TaWIr2 (P4/mmm)

This crystal was derived from TaNbRu2 (P4/mmm; itself made from TaRu by substitution) by replacing Ru by Ir, then replacing Nb by W.

PBEsol: plane-wave DFT (VASP), gave the structure
MACE-MPA-0: machine-learned potential, relaxed for itself

Computing times, on virtual CPUs of a shared server
Method | k-points | One run
PBEsol (VASP) | 12×12×5 | 48 s on 1 CPU
r2SCAN (VASP) | 12×12×5 | 2.3 min on 1 CPU
MACE-MPA-0 | n/a | under 1 s on 1 CPU
One run is the wall time to compute the 4-atom cell from scratch, at fixed geometry with those k-points, plus any analysis of its bands, orbitals and charges, which differs between methods.

The density of states is a broadened average over interpolated bands, and can be 20% or more from the value at the Fermi level itself. The Fermi velocity is from interpolated bands, which at times puts it 10 to 20% too low.

data_TaWIr2
_symmetry_space_group_name_H-M 'P4/mmm'
_symmetry_Int_Tables_number 123
_cell_length_a 2.793
_cell_length_b 2.793
_cell_length_c 7.778
_cell_angle_alpha 90
_cell_angle_beta 90
_cell_angle_gamma 90
loop_
_atom_site_label
_atom_site_fract_x
_atom_site_fract_y
_atom_site_fract_z
W1 0.5 0.5 0.5
Ir1 0 0 0.2565
Ta1 0.5 0.5 0

Formation energy (eV/atom): PBEsol gives −0.445, MACE-MPA-0 gives −0.434
Volume per atom (Å³): PBEsol gives 15.17, MACE-MPA-0 gives 15.54
Bulk modulus (GPa): MACE-MPA-0 gives 317
Density of states at E_F (states/eV per atom): PBEsol gives 0.63
Highest phonon at Γ (cm⁻¹): PBEsol gives 190, MACE-MPA-0 gives 172
Mean Fermi velocity (10⁵ m/s): PBEsol gives 6.2

It has no band gap in PBEsol, and the states at the Fermi level are mainly Ir d, W d and Ta d.

At 0 K, PBEsol finds no imaginary vibration at the zone centre.